Computed properties of CsHgInCl6 (P312)

The starting structure is a calculated one from the Alexandria database (agm005074136).

r2SCAN: meta-GGA DFT (our DFT code), gave the structure
HSE06: hybrid DFT (our DFT code), at the r2SCAN geometry
PBEsol: plane-wave DFT (our DFT code), relaxed for itself
PET-MAD-S 1.6: machine-learned potential, relaxed for itself

Computing times, on virtual CPUs of a shared AMD EPYC server
Method | k-points | One run
r2SCAN (our DFT code) | 4×4×3 | 37 s on 1 CPU
PBEsol (our DFT code) | 4×4×3 | 27 s on 1 CPU
r2SCAN+D4 (our DFT code) | 4×4×3 | 31 s on 1 CPU
MS-B86bl (VASP) | 4×4×3 | not given
HSE12 (VASP) | 3×3×2 | not given
HSE06 (our DFT code) | 3×3×2 | 64 s on 1 CPU
HSE06+BSE (VASP) | 4×4×3 | not given
PET-MAD-S 1.6 | n/a | under 1 s on 1 CPU
One run is the wall time to compute the 9-atom cell from scratch, at fixed geometry with those k-points, plus any analysis of its bands, orbitals and charges, which differs between methods. The time of a method with +BSE in its name includes its semilocal bands and screening, but not the run whose gap it borrows.

Spin-orbit coupling is left out of the properties listed below, though the crystal holds Hg.

{"space_group": "P312 (No. 149)", "abc_angstrom": [6.782, 6.782, 7.827], "angles": [90, 90, 120], "sites": [["Cl", "6l", 0.6394, 0.0167, 0.3108], ["In", "1f", 0.6667, 0.3333, 0.5], ["Cs", "1a", 0, 0, 0], ["Hg", "1d", 0.3333, 0.6667, 0.5]]}

Cs has 6 Cl at 3.49 Å; In has 6 Cl at 2.54 Å; Hg has 6 Cl at 2.69 Å.

Property | r2SCAN | HSE06 | PBEsol | PET-MAD-S 1.6
Band gap (eV) | 3.40 | 4.19 | 2.87 | n/a
Formation energy (eV/atom) | −1.417 | n/a | −1.235 | −1.422
Volume per atom (Å³) | 34.65 | n/a | 33.62 | 34.40
Mean static permittivity | 7.8 | n/a | 8.2 | n/a
Bulk modulus (GPa) | n/a | n/a | 16 | 18
Harmonic-mean electron mass (m_e) | 0.770 | n/a | 0.637 | n/a

In r2SCAN the gap is nearly direct; the valence edge is mainly Cl p; the conduction edge is mainly Hg s and Cl p. MS-B86bl in the program VASP disagrees on the volume per atom, giving 37.26 Å³. Excitons were added by the Bethe-Salpeter equation (HSE06+BSE, in VASP), on r2SCAN bands moved rigidly to the gap of HSE06. In tests, such excitons' binding energies lay 10 to 90% above those of published calculations. The ions are held still. In a polar crystal their screening weakens the real binding, at times severalfold if it is well under 1 eV. The equation's k-mesh and limited bands can put its refractive index 5% off, or 10% near the absorption edge. HSE06's gap is often 1 to 3 eV too narrow in a wide-gap crystal, and about 1 eV in a thin film, which puts the excitons too low by as much, and an index up to 15% too high. In HSE06+BSE, the lowest direct exciton's binding energy is 1.41 eV, the lowest bright exciton's energy is 2.80 eV and the mean refractive index at 589 nm is 1.88. The binding energy counts from the smallest direct gap, and that exciton is bright.

At 0 K, r2SCAN finds no imaginary vibration at the zone centre.